Relaxed structures: TiNbAlC

The Ti and Nb atoms of TiNbAlC were arranged in different patterns on the sites that they share. All patterns used one cell of 16 atoms with 8 of these sites, and the atoms and the lattice relaxed.

TiNbAlC (P-3m1), P-3m1 order with 0% unlike pairs, relaxed in r2SCAN (VASP):
{"group": "P-3m1", "cell": {"a": 3.079, "c": 13.858}, "sites": [["Al", "2d", "1/3", "2/3", 0.7539], ["C", "1a", 0, 0, 0], ["C", "1b", 0, 0, 0.5], ["Nb", "2d", "1/3", "2/3", 0.4093], ["Ti", "2d", "1/3", "2/3", 0.0827]]}

TiNbAlC (P-3m1), P-3m1 order with 0% unlike pairs, relaxed in PBEsol (GPAW):
{"group": "P-3m1", "cell": {"a": 3.062, "c": 13.769}, "sites": [["Al", "2d", "1/3", "2/3", 0.2462], ["C", "1a", 0, 0, 0], ["C", "1b", 0, 0, 0.5], ["Nb", "2d", "1/3", "2/3", 0.5901], ["Ti", "2d", "1/3", "2/3", 0.9175]]}

TiNbAlC (P63mc), relaxed in r2SCAN (VASP):
{"group": "P6_3mc", "cell": {"a": 3.067, "c": 13.9}, "sites": [["Al", "2b", "1/3", "2/3", 0.2485], ["C", "2a", 0, 0, 0.0041], ["Nb", "2b", "1/3", "2/3", 0.9115], ["Ti", "2b", "1/3", "2/3", 0.586]]}

TiNbAlC (P-3m1), P-3m1 order with 17% unlike pairs, relaxed in r2SCAN (VASP):
{"group": "P-3m1", "cell": {"a": 3.073, "c": 27.751}, "sites": [["Al", "2d", "1/3", "2/3", 0.123], ["Al", "2d", "1/3", "2/3", 0.6265], ["C", "1a", 0, 0, 0], ["C", "1b", 0, 0, 0.5], ["C", "2c", 0, 0, 0.2455], ["Nb", "2d", "1/3", "2/3", 0.2921], ["Nb", "2d", "1/3", "2/3", 0.4548], ["Ti", "2d", "1/3", "2/3", 0.7951], ["Ti", "2d", "1/3", "2/3", 0.9585]]}

TiNbAlC (P-3m1), P-3m1 order with 17% unlike pairs, relaxed in PBEsol (GPAW):
{"group": "P-3m1", "cell": {"a": 3.056, "c": 27.582}, "sites": [["Al", "2d", "1/3", "2/3", 0.123], ["Al", "2d", "1/3", "2/3", 0.6264], ["C", "1a", 0, 0, 0], ["C", "1b", 0, 0, 0.5], ["C", "2c", 0, 0, 0.2458], ["Nb", "2d", "1/3", "2/3", 0.2919], ["Nb", "2d", "1/3", "2/3", 0.4551], ["Ti", "2d", "1/3", "2/3", 0.7949], ["Ti", "2d", "1/3", "2/3", 0.9587]]}
